Crystal record: MnPdCo2 (P4mm)

MnPdCo2 was modelled from MnFeCo2 (Cmm2; itself made from Fe by substitution) by replacing Fe by Pd.

We optimised the atoms and lattice with plane-wave PBE in VASP, keeping the symmetry. For comparison we relaxed it with the machine-learned potential PET-OMat-S.

Computing times, on virtual CPUs of a shared server
Method | k-points | One run
PBE (VASP) | 16×16×2 | 3.3 min on 8 CPUs
PET-OMat-S | n/a | under 1 s on 1 CPU
One run is the wall time to compute the 8-atom cell from scratch, at fixed geometry with those k-points, plus any analysis of its bands, orbitals and charges, which differs between methods.

The cell's proportions changed by 74% as it relaxed. A machine-learned potential finds that this structure, once disturbed, distorts and gains at least 9 meV per atom. The formation energy's elemental references include antiferromagnetic fcc Mn. Bulk MnPdCo2 was computed with parallel spins. At its relaxed geometry under PBE, one antiparallel start ends within 15 meV per magnetic atom, so the true order is left open.

The crystal is tetragonal (P4mm). Its primitive cell in JSON:
{"lattice_angstrom": [[1.9746, -1.9746, 0.0], [1.9746, 1.9746, 0.0], [0.0, 0.0, 13.067]], "species": ["Mn", "Mn", "Pd", "Pd", "Co", "Co", "Co", "Co"], "fractional": [[0.5, 0.5, 0.6004], [0.5, 0.5, 0.3746], [0.0, 0.0, 0.0119], [0.0, 0.0, 0.741], [0.5, 0.5, 0.8784], [0.0, 0.0, 0.4852], [0.0, 0.0, 0.2573], [0.5, 0.5, 0.1512]]}

Property | PBE | PET-OMat-S
Formation energy (eV/atom) | 0.042 | 0.019
Spin moment per atom (μB) | 1.75 | n/a
Volume per atom (Å³) | 12.74 | 12.63
Bulk modulus (GPa) | n/a | 162

It has no band gap in PBE, and the states at the Fermi level are mainly Co d and Mn d.

At 0 K, PET-OMat-S finds it unstable, with imaginary vibration in a supercell of 32 atoms (down to 80i cm⁻¹). In PBE it is unstable against its elements.